Orthorhombic Zn2TeSe from first principles

This crystal was derived from Zn2SSe (Pmc21; itself made from ZnS by substitution) by replacing S by Te.

The geometry is from PBEsol (VASP, 450 eV cutoff) under symmetry constraints. Single-point runs followed with the hybrid HSE06@PBE (GPAW) and r2SCAN (GPAW).

Computing times, on virtual CPUs of a shared server
Method | k-points | One run
PBEsol (VASP) | 7×4×4 | not given
r2SCAN (GPAW) | 7×4×4 | 7.6 min on 4 CPUs
HSE06@PBE (GPAW) | 4×2×2 | 2.2 min on 2 CPUs
One run is the wall time to compute the 8-atom cell from scratch, at fixed geometry with those k-points, plus any analysis of its bands, orbitals and charges, which differs between methods.

Spin-orbit coupling is left out of the properties listed below, though the crystal holds Te.

The crystal is orthorhombic (Pmc21). Its primitive cell in extended XYZ format, in Å:
8
Lattice="4.1369 0 0 0 7.1449 0 0 0 6.7908" pbc="T T T"
Te 0 2.358 4.253
Te 0 4.787 0.858
Zn 0 2.281 0.083
Zn 2.068 1.094 3.304
Zn 2.068 6.051 6.699
Zn 0 4.864 3.478
Se 2.068 1.166 0.849
Se 2.068 5.979 4.245

Zn has 2 Se at 2.45 to 2.47 and 2 Te at 2.60 to 2.62 Å.

Property | Method and value
Band gap (eV) | PBEsol gives 1.03, HSE06@PBE gives 2.02, r2SCAN gives 1.69
Formation energy (eV/atom) | PBEsol gives −0.513
Volume per atom (Å³) | PBEsol gives 25.09
Bulk modulus (GPa) | PBEsol gives 57
Harmonic-mean electron mass (m_e) | PBEsol gives 0.091
Harmonic-mean hole mass (m_e) | PBEsol gives 0.23
Shear modulus (GPa) | PBEsol gives 25
Debye temperature from elasticity (K) | PBEsol gives 242

In PBEsol the gap is direct; the valence edge is mainly Te p and Se p. Local-orbital PW91 in the program SIESTA disagrees on the volume per atom, giving 26.93 Å³.

At 0 K, PBEsol finds no imaginary vibration at the zone centre.